Cubic GdAg3B from first principles

This crystal was derived from GdRh3B (Pm-3m) by replacing Rh by Ag.

Method
VASP relaxed the cell in PBEsol, with PBE PAW potentials (B, Ag, Gd), a 520 eV cutoff, Gaussian smearing of 0.1 eV. That geometry also served for PBE+U (ABINIT; with U = 6.0 eV on Gd f). A copy was also relaxed with the machine-learned potential MACE-MPA-0.

Computing times, on virtual CPUs of a shared server
Method | k-points | One run
PBEsol (VASP) | 9×9×9 | 89 s on 6 CPUs
MACE-MPA-0 | n/a | under 1 s on 1 CPU
One run is the wall time to compute the 5-atom cell from scratch, at fixed geometry with those k-points, plus any analysis of its bands, orbitals and charges, which differs between methods.

A machine-learned potential finds that this structure, once disturbed, distorts and gains at least 74 meV per atom. The density of states is a broadened average over interpolated bands, and can be 20% or more from the value at the Fermi level itself. The orbitals' densities at the program's own Fermi level add up to more than the PBEsol density of states. Two such values in three are over 10% too low, and some by half. PBEsol: Without U the 4f levels lie too near the Fermi level. Bulk GdAg3B was computed with parallel spins. At its relaxed geometry under PBEsol, the lower of two antiparallel starts ends within 15 meV per magnetic atom, so the true order is left open.

Structure
The crystal is cubic (Pm-3m). Its primitive cell in POSCAR format:
GdAg3B
1.0
3.1434 0 3.1434
3.1434 0 -3.1434
0 4.4454 0
B Ag Gd
1 3 1
Direct
0.5 0.5 0.5
0 0.5 0.5
0.5 0.5 0
0.5 0 0.5
0 0 0

Stability
At 0 K, MACE-MPA-0 finds it unstable, with imaginary vibration at the zone centre (down to 64i cm⁻¹). In PBEsol it is unstable against its elements.

Properties
Formation energy (eV/atom): PBEsol gives 0.089, MACE-MPA-0 gives 0.133
Spin moment per atom (μB): PBEsol gives 1.43, PBE+U gives 1.50
Volume per atom (Å³): PBEsol gives 17.57, MACE-MPA-0 gives 18.95
Bulk modulus (GPa): MACE-MPA-0 gives 76
Density of states at E_F (states/eV per atom): PBEsol gives 0.93, PBE+U gives 0.41

It has no band gap in PBEsol, and the states at the Fermi level are mainly Gd f.